Sc2PCl (Fmmm)

The starting structure is that of InTe (I4/mcm), with In replaced by Sc and Te replaced by equal parts of P and Cl in one ordered arrangement.

Method
Structure relaxed by r2SCAN in the program VASP. Also run on that structure: AM05 (VASP). Relaxed separately: PBEsol (GPAW) and the machine-learned potential SevenNet-0.

Computing times, on virtual CPUs of a shared Intel Xeon server
Method | k-points | One run
r2SCAN (VASP) | 8×8×8 | not given
r2SCAN (GPAW) | 8×8×8 | 15 min on 8 CPUs
PBEsol (GPAW) | 8×8×8 | 5.4 min on 8 CPUs
AM05 (VASP) | 8×8×8 | not given
rSCAN (VASP) | 8×8×8 | not given
SevenNet-0 | n/a | under 1 s on 1 CPU
One run is the wall time to compute the 8-atom cell from scratch, at fixed geometry with those k-points, plus any analysis of its bands, orbitals and charges, which differs between methods.

A machine-learned potential finds that this structure, once disturbed, distorts and gains at least 151 meV per atom. The formation energy's elemental references include orthorhombic P. The density of states is a broadened average over interpolated bands, and can be 20% or more from the value at the Fermi level itself.

Structure
data_Sc2PCl
_symmetry_space_group_name_H-M 'Fmmm'
_symmetry_Int_Tables_number 69
_cell_length_a 6.988
_cell_length_b 7.49
_cell_length_c 12.455
_cell_angle_alpha 90
_cell_angle_beta 90
_cell_angle_gamma 90
loop_
_atom_site_label
_atom_site_fract_x
_atom_site_fract_y
_atom_site_fract_z
P1 0 0 0.3163
Cl1 0 0.2002 0
Sc1 0.25 0.25 0.25
Sc2 0.2948 0 0

Stability
At 0 K, local-orbital LDA in the program SIESTA finds it unstable, with imaginary vibration at the zone centre (down to 62i cm⁻¹).

Properties
Property | Method and value
Formation energy (eV/atom) | r2SCAN gives −1.318, PBEsol gives −1.249, SevenNet-0 gives −1.216
Volume per atom (Å³) | r2SCAN gives 20.37, PBEsol gives 19.30, SevenNet-0 gives 20.18
Density of states at E_F (states/eV per atom) | r2SCAN gives 0.69, PBEsol gives 0.66, AM05 gives 0.75
Highest phonon at Γ (cm⁻¹) | SevenNet-0 gives 333

It has no band gap in r2SCAN, and the states at the Fermi level are mainly Sc d.